Crystal record: Ta2RuPt (I4/mmm)

Ta2RuPt was built from Ta2RuCu (I4/mmm; itself made from TaRu by substitution) by replacing Cu by Pt.

Our DFT code relaxed the cell in PBEsol, with our DFT code's soft PAW datasets, plane waves to 420 eV, Gaussian smearing of 0.1 eV. A copy was also relaxed with the machine-learned potential PET-OMAD-S.

Computing times, on virtual CPUs of a shared Intel Xeon (Granite Rapids) server
Method | k-points | One run
PBEsol (our DFT code) | 13×13×13 | 82 s on 1 CPU
r2SCAN (our DFT code) | 13×13×13 | 99 s on 1 CPU
PET-OMAD-S | n/a | under 1 s on 1 CPU
One run is the wall time to compute the 4-atom cell from scratch, at fixed geometry with those k-points, plus any analysis of its bands, orbitals and charges, which differs between methods.

The plasma energy is the unscreened one, from the bands' slopes on the Fermi surface, which was sampled on a fine grid of its own, and not on the k-mesh. It is not the plasmon's energy, which is shifted by transitions between bands. Among metals that have been measured, Drude fits to optical data mostly come within 10% of such values for simple and noble metals. They are up to about 40% lower for transition metals and their compounds, and lower still for strongly correlated ones. The mean over directions is a root mean square. Spin-orbit coupling can matter with Pt and Ta: in tests on metals with 5d elements, it lowered the plasma energy by 5% typically and 17% at most. The resistivity is only the part that phonons cause in a perfect, ordered crystal, by the Boltzmann equation with harmonic phonons and no thermal expansion. In tests, half of 39 compounds measured 1.2 to 2 times PBEsol's, in part from their defects. A third measured more, carbides often several times as much, and a few somewhat less. Spin-orbit coupling is left out, and can matter with Pt or Ta: in tests with Ta, W, Re, Ir and Pt, leaving it out put the resistivity 4 to 36% low. The mean over directions is the inverse of the mean conductivity, and is near a polycrystal's value.

Property | PBEsol | PET-OMAD-S
Formation energy (eV/atom) | −0.483 | −0.473
Volume per atom (Å³) | 15.67 | 15.68
Resistivity from phonons at 300 K (mean over directions), in μΩ cm | 16.5 | n/a
Drude plasma energy (mean over directions), in eV | 6.31 | n/a

It has no band gap in PBEsol, and the states at the Fermi level are mainly Ta d and Ru d. Local-orbital BLYP in the program SIESTA disagrees on the volume per atom, giving 16.80 Å³.

At 0 K, PBEsol finds no imaginary vibration in a supercell of 108 atoms.

The crystal is tetragonal (I4/mmm). Its primitive cell in POSCAR format:
Ta2RuPt
1.0
-2.0184 2.0184 3.8469
2.0184 -2.0184 3.8469
2.0184 2.0184 -3.8469
Pt Ru Ta
1 1 2
Direct
0.5 0.5 0
0 0 0
0.75 0.25 0.5
0.25 0.75 0.5